Relaxed structures: ZrSi2O6

In ZrSi2O6, every Si atom was replaced by Ti or Hf. Each began in the structure of ZrSi2O6, and the atoms and the lattice relaxed within its symmetry.

ZrTi2O6 (C222), relaxed in PBEsol (VASP):
{"group": "C222", "cell": {"a": 5.777, "b": 10.335, "c": 6.449}, "sites": [["O", "4g", 0, 0.2187, 0], ["O", "8l", 0.1903, 0.3884, 0.6755], ["Ti", "4k", 0.25, 0.25, 0.838], ["Zr", "2c", 0, 0.5, 0.5]]}
